Relaxed structures: Hf2SSe3

Sheets with different numbers of (001) layers were taken from layered Hf2SSe3, stacked as in the bulk. Indices refer to the conventional cell of the ordered crystal (Pmn21). On the hexagonal axes of the simpler crystal in which S and Se aren't told apart, (001) is of the type {0001}. Each sheet stands free in vacuum, and its atoms and in-plane lattice relaxed.

Hf2SSe3 (Pmn21), relaxed in rVV10 (our DFT code):
{"group": "Pmn2_1", "cell": {"a": 3.766, "b": 6.511, "c": 12.426}, "sites": [["Hf", "2a", 0, 0.0804, 0], ["Hf", "2a", 0, 0.4144, 0.4988], ["S", "2a", 0, 0.0835, 0.6115], ["Se", "2a", 0, 0.4164, 0.127], ["Se", "2a", 0, 0.749, 0.8688], ["Se", "2a", 0, 0.7501, 0.3697]]}

Hf2SSe3 (Pmn21), relaxed in r2SCAN+D3(BJ) (our DFT code):
{"group": "Pmn2_1", "cell": {"a": 3.724, "b": 6.44, "c": 12.449}, "sites": [["Hf", "2a", 0, 0.0804, 0.9995], ["Hf", "2a", 0, 0.4146, 0.4986], ["S", "2a", 0, 0.0836, 0.6097], ["Se", "2a", 0, 0.4163, 0.1242], ["Se", "2a", 0, 0.7489, 0.8714], ["Se", "2a", 0, 0.7501, 0.3724]]}

A sheet of Hf2SSe3 (Pmn21), 1 layer, relaxed in HSE06+D3 (VASP):
6
Lattice="3.713 0 0 0 6.4261 0 0 0 16.209" pbc="T T F"
Se 0 1.612 6.542
Se 1.856 4.809 6.531
Hf 1.856 0.519 8.12
Hf 0 3.762 8.115
S 0 5.892 9.489
Se 1.856 2.674 9.686

A sheet of Hf2SSe3 (Pmn21), 1 layer, relaxed in rVV10 (our DFT code):
6
Lattice="3.7677 0 0 0 6.5138 0 0 0 16.209" pbc="T T F"
Se 0 1.634 6.514
Se 1.884 4.874 6.502
Hf 1.884 0.526 8.127
Hf 0 3.814 8.116
S 0 5.973 9.506
Se 1.884 2.71 9.717

A sheet of Hf2SSe3 (Pmn21), 1 layer, relaxed in r2SCAN+D3(BJ) (our DFT code):
6
Lattice="3.7304 0 0 0 6.4521 0 0 0 16.209" pbc="T T F"
Se 0 1.618 6.542
Se 1.865 4.828 6.53
Hf 1.865 0.521 8.121
Hf 0 3.777 8.115
S 0 5.916 9.489
Se 1.865 2.685 9.685

A sheet of Hf2SSe3 (Pmn21), 2 layers, relaxed in HSE06+D3 (VASP):
12
Lattice="3.71 0 0 0 6.421 0 0 0 22.4219" pbc="T T F"
Se 0 1.605 6.444
Se 1.855 4.803 6.43
Hf 1.855 0.514 8.023
Hf 0 3.756 8.015
S 0 5.882 9.394
Se 1.855 2.669 9.583
Se 0 1.62 12.844
Se 1.855 4.815 12.853
Hf 1.855 2.666 14.428
Hf 0 5.906 14.43
S 1.855 0.537 15.801
Se 0 3.754 15.999

A sheet of Hf2SSe3 (Pmn21), 2 layers, relaxed in rVV10 (our DFT code):
12
Lattice="3.7666 0 0 0 6.5119 0 0 0 22.4219" pbc="T T F"
Se 0 1.627 6.506
Se 1.883 4.873 6.488
Hf 1.883 0.521 8.122
Hf 0 3.811 8.102
S 0 5.965 9.507
Se 1.883 2.71 9.699
Se 0 1.642 12.727
Se 1.883 4.883 12.732
Hf 1.883 2.702 14.343
Hf 0 5.988 14.348
S 1.883 0.543 15.729
Se 0 3.807 15.941

A sheet of Hf2SSe3 (Pmn21), 2 layers, relaxed in r2SCAN+D3(BJ) (our DFT code):
12
Lattice="3.727 0 0 0 6.4463 0 0 0 22.4219" pbc="T T F"
Se 0 1.611 6.53
Se 1.864 4.824 6.513
Hf 1.864 0.516 8.111
Hf 0 3.772 8.097
S 0 5.905 9.483
Se 1.864 2.682 9.664
Se 0 1.624 12.759
Se 1.864 4.834 12.767
Hf 1.864 2.675 14.343
Hf 0 5.928 14.347
S 1.864 0.539 15.717
Se 0 3.767 15.913

A sheet of Hf2SSe3 (Pmn21), 3 layers, relaxed in HSE06+D3 (VASP):
18
Lattice="3.7089 0 0 0 6.419 0 0 0 28.6347" pbc="T T F"
Se 1.854 4.803 6.344
Se 0 1.606 6.358
Hf 1.854 0.515 7.937
Hf 0 3.757 7.929
S 0 5.882 9.308
Se 1.854 2.67 9.496
Se 0 1.621 12.744
Se 1.854 4.819 12.756
Hf 1.854 2.668 14.327
Hf 0 5.909 14.333
S 1.854 0.542 15.704
Se 0 3.755 15.893
Se 1.854 4.798 19.144
Se 0 1.604 19.152
Hf 1.854 0.513 20.73
Hf 0 3.752 20.728
S 0 5.88 22.101
Se 1.854 2.664 22.299

A sheet of Hf2SSe3 (Pmn21), 3 layers, relaxed in rVV10 (our DFT code):
18
Lattice="3.7664 0 0 0 6.5114 0 0 0 28.6347" pbc="T T F"
Se 0 1.628 6.505
Se 1.883 4.875 6.487
Hf 1.883 0.523 8.121
Hf 0 3.813 8.101
S 0 5.966 9.506
Se 1.883 2.712 9.699
Se 0 1.639 12.713
Se 1.883 4.888 12.725
Hf 1.883 2.702 14.328
Hf 0 5.992 14.342
S 1.883 0.548 15.729
Se 0 3.804 15.923
Se 0 1.629 18.946
Se 1.883 4.87 18.94
Hf 1.883 0.523 20.561
Hf 0 3.809 20.557
S 0 5.968 21.943
Se 1.883 2.705 22.156

A sheet of Hf2SSe3 (Pmn21), 3 layers, relaxed in r2SCAN+D3(BJ) (our DFT code):
18
Lattice="3.7261 0 0 0 6.4443 0 0 0 28.6347" pbc="T T F"
Se 0 1.612 6.523
Se 1.863 4.824 6.506
Hf 1.863 0.518 8.104
Hf 0 3.773 8.09
S 0 5.905 9.477
Se 1.863 2.683 9.657
Se 0 1.622 12.743
Se 1.863 4.837 12.756
Hf 1.863 2.675 14.325
Hf 0 5.93 14.336
S 1.863 0.542 15.709
Se 0 3.765 15.89
Se 0 1.612 18.986
Se 1.863 4.82 18.979
Hf 1.863 0.518 20.567
Hf 0 3.769 20.563
S 0 5.906 21.937
Se 1.863 2.678 22.133
